Relaxed structures: ZrVS4

Biaxial strain was applied to ZrVS4 in the (0001) plane. Positive strain is tensile. The atoms and the rest of the lattice relaxed, so that the only stress is the imposed one.

ZrVS4 (P-3m1), -0.5% biaxial strain in the (0001) plane, spin-polarized, relaxed in PBE+D3(BJ):
{"group": "P-3m1", "cell": {"a": 3.43, "c": 11.119}, "sites": [["S", "2d", "1/3", "2/3", 0.14], ["S", "2d", "1/3", "2/3", 0.6212], ["V", "1b", 0, 0, 0.5], ["Zr", "1a", 0, 0, 0]]}

ZrVS4 (P-3m1), +0.5% biaxial strain in the (0001) plane, spin-polarized, relaxed in PBE+D3(BJ):
{"group": "P-3m1", "cell": {"a": 3.465, "c": 11.075}, "sites": [["S", "2d", "1/3", "2/3", 0.1391], ["S", "2d", "1/3", "2/3", 0.6204], ["V", "1b", 0, 0, 0.5], ["Zr", "1a", 0, 0, 0]]}

ZrVS4 (P-3m1), +1% biaxial strain in the (0001) plane, spin-polarized, relaxed in PBE+D3(BJ):
{"group": "P-3m1", "cell": {"a": 3.482, "c": 11.053}, "sites": [["S", "2d", "1/3", "2/3", 0.1387], ["S", "2d", "1/3", "2/3", 0.6199], ["V", "1b", 0, 0, 0.5], ["Zr", "1a", 0, 0, 0]]}

ZrVS4 (P-3m1), +1% biaxial strain in the (0001) plane, other dimensions held, spin-polarized, relaxed in PBE+D3(BJ):
{"group": "P-3m1", "cell": {"a": 3.482, "c": 11.097}, "sites": [["S", "2d", "1/3", "2/3", 0.1382], ["S", "2d", "1/3", "2/3", 0.6196], ["V", "1b", 0, 0, 0.5], ["Zr", "1a", 0, 0, 0]]}
